Relaxed structures: ZrOs2

Hydrostatic pressure was applied to ZrOs2. The atoms and the lattice relaxed at each pressure.

ZrOs2 (P63/mmc), at 1.5 GPa, relaxed in r2SCAN (VASP):
{"group": "P6_3/mmc", "cell": {"a": 5.191, "c": 8.566}, "sites": [["Os", "2a", 0, 0, 0], ["Os", "6h", 0.1725, 0.345, 0.75], ["Zr", "4f", "1/3", "2/3", 0.0671]]}

ZrOs2 (P63/mmc), at 1.5 GPa, relaxed in PBE (VASP):
{"group": "P6_3/mmc", "cell": {"a": 5.215, "c": 8.585}, "sites": [["Os", "2a", 0, 0, 0], ["Os", "6h", 0.1725, 0.3451, 0.75], ["Zr", "4f", "1/3", "2/3", 0.0668]]}

ZrOs2 (P63/mmc), at 3 GPa, relaxed in r2SCAN (VASP):
{"group": "P6_3/mmc", "cell": {"a": 5.183, "c": 8.549}, "sites": [["Os", "2a", 0, 0, 0], ["Os", "6h", 0.1725, 0.345, 0.75], ["Zr", "4f", "1/3", "2/3", 0.067]]}

ZrOs2 (P63/mmc), at 3 GPa, relaxed in PBE (VASP):
{"group": "P6_3/mmc", "cell": {"a": 5.206, "c": 8.568}, "sites": [["Os", "2a", 0, 0, 0], ["Os", "6h", 0.1725, 0.345, 0.75], ["Zr", "4f", "1/3", "2/3", 0.0667]]}

ZrOs2 (P63/mmc), at 4.5 GPa, relaxed in r2SCAN (VASP):
{"group": "P6_3/mmc", "cell": {"a": 5.174, "c": 8.533}, "sites": [["Os", "2a", 0, 0, 0], ["Os", "6h", 0.1725, 0.345, 0.75], ["Zr", "4f", "1/3", "2/3", 0.067]]}
